Relaxed structures: Sr2RuO4

Shear strain was applied to Sr2RuO4 between [100] and [001]. The strain is the decrease of the right angle between them, in hundredths of a radian. Only the atoms relaxed in the strained cells.

Sr2RuO4 (I4/mmm), spin-polarized, unstable to distortion according to a learned potential, relaxed in PBE (VASP):
{"group": "I4/mmm", "cell": {"a": 3.883, "c": 12.911}, "sites": [["O", "4c", 0, 0.5, 0], ["O", "4e", 0, 0, 0.1623], ["Ru", "2a", 0, 0, 0], ["Sr", "4e", 0, 0, 0.3524]]}

Sr2RuO4 (I4/mmm), +0.75% shear strain between [100] and [001], spin-polarized, relaxed in PBE (VASP):
{"group": "C2/m", "cell": {"a": 13.455, "b": 3.883, "c": 3.883, "beta": 106.34}, "sites": [["O", "2b", 0, 0.5, 0], ["O", "2c", 0, 0, 0.5], ["O", "4i", 0.1623, 0, 0.1608], ["Ru", "2a", 0, 0, 0], ["Sr", "4i", 0.1476, 0.5, 0.6473]]}

Sr2RuO4 (I4/mmm), +1.5% shear strain between [100] and [001], spin-polarized, relaxed in PBE (VASP):
{"group": "C2/m", "cell": {"a": 13.427, "b": 3.883, "c": 3.883, "beta": 105.95}, "sites": [["O", "2b", 0, 0.5, 0], ["O", "2c", 0, 0, 0.5], ["O", "4i", 0.1623, 0, 0.1592], ["Ru", "2a", 0, 0, 0], ["Sr", "4i", 0.1476, 0.5, 0.6471]]}

Sr2RuO4 (I4/mmm), +2.25% shear strain between [100] and [001], spin-polarized, relaxed in PBE (VASP):
{"group": "C2/m", "cell": {"a": 13.399, "b": 3.883, "c": 3.883, "beta": 105.55}, "sites": [["O", "2b", 0, 0.5, 0], ["O", "2c", 0, 0, 0.5], ["O", "4i", 0.1623, 0, 0.1575], ["Ru", "2a", 0, 0, 0], ["Sr", "4i", 0.1476, 0.5, 0.6468]]}
